Relaxed structures: K3ZrTa2O9

One point defect at a time was put into K3ZrTa2O9: K vacancy (site 1 of 2); K vacancy (site 2 of 2); O interstitial. The perfect cell has 45 atoms. Its lattice was held, and the atoms relaxed.

K3ZrTa2O9 (P-3m1), relaxed in r2SCAN:
{"group": "P-3m1", "cell": {"a": 5.734, "c": 7.029}, "sites": [["K", "1a", 0, 0, 0], ["K", "2d", "1/3", "2/3", 0.333], ["O", "3e", 0, 0.5, 0], ["O", "6i", 0.1714, 0.3427, 0.6743], ["Ta", "2d", "1/3", "2/3", 0.8334], ["Zr", "1b", 0, 0, 0.5]]}

K3ZrTa2O9 (P-3m1), relaxed in PBEsol:
{"group": "P-3m1", "cell": {"a": 5.722, "c": 7.014}, "sites": [["K", "1a", 0, 0, 0], ["K", "2d", "1/3", "2/3", 0.6669], ["O", "3e", 0, 0.5, 0], ["O", "6i", 0.1711, 0.3421, 0.3261], ["Ta", "2d", "1/3", "2/3", 0.1664], ["Zr", "1b", 0, 0, 0.5]]}

A neutral K vacancy (site 1 of 2) in K3ZrTa2O9 (P-3m1), 45-atom cell, relaxed in r2SCAN:
{"group": "R-3", "cell": {"a": 9.932, "c": 21.086}, "sites": [["K", "6c", 0, 0, 0.3331], ["K", "18f", 0.0001, 0.6663, 0.7773], ["O", "9e", 0, 0.5, 0], ["O", "18f", 0.0003, 0.8258, 0.8896], ["O", "18f", 0.001, 0.8296, 0.2251], ["O", "18f", 0.0013, 0.1721, 0.4418], ["O", "18f", 0.0036, 0.502, 0.3333], ["Ta", "18f", 0.001, 0.6699, 0.945], ["Zr", "3b", 0, 0, 0.5], ["Zr", "6c", 0, 0, 0.1652]]}

A neutral K vacancy (site 1 of 2) in K3ZrTa2O9 (P-3m1), 45-atom cell, relaxed in PBEsol:
{"group": "R-3", "cell": {"a": 9.911, "c": 21.042}, "sites": [["K", "6c", 0, 0, 0.3331], ["K", "18f", 0.0002, 0.6663, 0.7773], ["O", "9e", 0, 0.5, 0], ["O", "18f", 0.0004, 0.826, 0.8895], ["O", "18f", 0.0012, 0.8301, 0.225], ["O", "18f", 0.0015, 0.1719, 0.4419], ["O", "18f", 0.0036, 0.502, 0.3333], ["Ta", "18f", 0.0009, 0.6696, 0.9451], ["Zr", "3b", 0, 0, 0.5], ["Zr", "6c", 0, 0, 0.1653]]}

A neutral K vacancy (site 2 of 2) in K3ZrTa2O9 (P-3m1), 45-atom cell, relaxed in r2SCAN:
{"group": "R3", "cell": {"a": 9.932, "c": 21.086}, "sites": [["K", "3a", 0, 0, 0.5554], ["K", "3a", 0, 0, 0.8891], ["K", "9b", 0.0001, 0.3337, 0.4448], ["K", "9b", 0.0002, 0.6662, 0.9996], ["O", "9b", 0.0003, 0.8386, 0.4419], ["O", "9b", 0.0004, 0.4963, 0.225], ["O", "9b", 0.0007, 0.836, 0.1066], ["O", "9b", 0.0012, 0.1672, 0.6671], ["O", "9b", 0.0048, 0.4975, 0.558], ["O", "9b", 0.1627, 0.1618, 0.7756], ["O", "9b", 0.164, 0.3389, 0.2249], ["O", "9b", 0.1644, 0.4976, 0.0012], ["O", "9b", 0.1669, 0.0011, 0.9996], ["Ta", "3a", 0, 0, 0.0567], ["Ta", "3a", 0, 0, 0.3873], ["Ta", "3a", 0, 0, 0.7222], ["Ta", "9b", 0.0028, 0.3351, 0.944], ["Zr", "9b", 0.0011, 0.6705, 0.1673]]}

A neutral K vacancy (site 2 of 2) in K3ZrTa2O9 (P-3m1), 45-atom cell, relaxed in PBEsol:
{"group": "R3", "cell": {"a": 9.911, "c": 21.042}, "sites": [["K", "3a", 0, 0, 0.5554], ["K", "3a", 0, 0, 0.8891], ["K", "9b", 0, 0.3337, 0.4449], ["K", "9b", 0.0004, 0.6662, 0.9996], ["O", "9b", 0.0004, 0.4967, 0.2249], ["O", "9b", 0.0004, 0.8384, 0.4421], ["O", "9b", 0.0007, 0.8357, 0.1067], ["O", "9b", 0.0014, 0.1673, 0.6671], ["O", "9b", 0.0049, 0.4978, 0.5579], ["O", "9b", 0.1631, 0.162, 0.7757], ["O", "9b", 0.1644, 0.339, 0.2248], ["O", "9b", 0.1644, 0.4976, 0.0013], ["O", "9b", 0.1669, 0.0013, 0.9996], ["Ta", "3a", 0, 0, 0.0566], ["Ta", "3a", 0, 0, 0.3873], ["Ta", "3a", 0, 0, 0.7222], ["Ta", "9b", 0.0026, 0.3349, 0.9441], ["Zr", "9b", 0.001, 0.6703, 0.1672]]}

A neutral O interstitial in K3ZrTa2O9 (P-3m1), 45-atom cell, relaxed in r2SCAN:
46
Lattice="5.7341 0 7.0286 -2.867 4.9659 7.0286 -2.867 -4.9659 7.0286" pbc="T T T"
Zr -0.053 -0.001 3.604
O 1.497 -0.807 4.74
O -1.457 -0.845 4.784
O -0.111 1.681 4.866
O 1.439 -2.462 7.033
O -2.846 0.031 7.046
O -1.448 -2.493 7.1
O 2.875 0.021 7.052
K 0.012 0.054 7.056
O -1.441 2.589 7.109
Ta 0.093 -3.227 8.135
Ta -2.854 1.709 8.212
Ta 2.888 1.666 8.228
O -1.392 -4.654 8.969
O 0.154 -1.579 9.237
O -1.472 0.878 9.338
O 4.299 0.884 9.334
K 2.886 -1.623 9.387
K -2.94 -1.522 9.368
O 1.504 0.9 9.361
O -2.968 3.224 9.414
K 0.083 3.241 9.398
O -1.412 -3.511 9.769
Zr 0.011 0.007 10.551
O -1.456 -0.922 11.707
K -2.858 1.67 11.712
K 2.868 1.687 11.744
K 0.075 -3.272 11.833
O 2.88 -3.234 11.786
O -4.254 -0.818 11.778
O 1.489 -0.824 11.8
O -0.005 1.721 11.788
O 1.412 4.132 11.778
Ta -2.849 -1.616 12.899
Ta 2.859 -1.631 12.932
Ta 0.038 3.347 12.859
K 2.814 -4.95 13.981
O -2.735 0.074 13.96
O -1.423 -2.46 14.076
O 1.441 -2.45 14.078
K 0.025 0.023 14.058
O 1.436 2.509 14.064
O 1.452 0.861 16.337
O 0.01 -1.67 16.359
O -1.537 0.864 16.388
Zr 0.008 0.047 17.567

A neutral O interstitial in K3ZrTa2O9 (P-3m1), 45-atom cell, relaxed in PBEsol:
46
Lattice="5.722 0 7.0139 -2.861 4.9554 7.0139 -2.861 -4.9554 7.0139" pbc="T T T"
Zr -0.05 0.002 3.594
O 1.493 -0.802 4.726
O -1.451 -0.841 4.772
O -0.112 1.673 4.854
O 1.438 -2.456 7.017
O -2.84 0.032 7.032
O 2.868 0.021 7.037
K 0.012 0.054 7.041
O -1.449 -2.489 7.086
O -1.436 2.587 7.096
Ta 0.088 -3.225 8.121
Ta -2.848 1.707 8.196
Ta 2.881 1.663 8.209
O -1.391 -4.648 8.95
O 0.159 -1.571 9.215
K -2.936 -1.517 9.348
O -1.466 0.875 9.321
O 1.497 0.899 9.344
O 4.294 0.882 9.315
K 2.88 -1.619 9.369
O -2.966 3.219 9.4
K 0.085 3.232 9.382
O -1.406 -3.503 9.744
Zr 0.011 0.005 10.528
O -1.45 -0.921 11.677
K -2.852 1.666 11.687
K 2.862 1.683 11.719
K 0.076 -3.266 11.81
O 2.874 -3.229 11.759
O -4.247 -0.814 11.751
O 1.483 -0.821 11.773
O -0.004 1.714 11.759
O 1.414 4.124 11.754
Ta 0.035 3.338 12.835
Ta -2.844 -1.613 12.874
Ta 2.855 -1.626 12.906
K 2.805 -4.939 13.949
O -2.726 0.077 13.928
O -1.42 -2.455 14.047
O 1.436 -2.444 14.048
K 0.025 0.023 14.029
O 1.434 2.503 14.035
O 0.01 -1.663 16.327
O 1.447 0.856 16.304
O -1.534 0.858 16.36
Zr 0.007 0.047 17.531
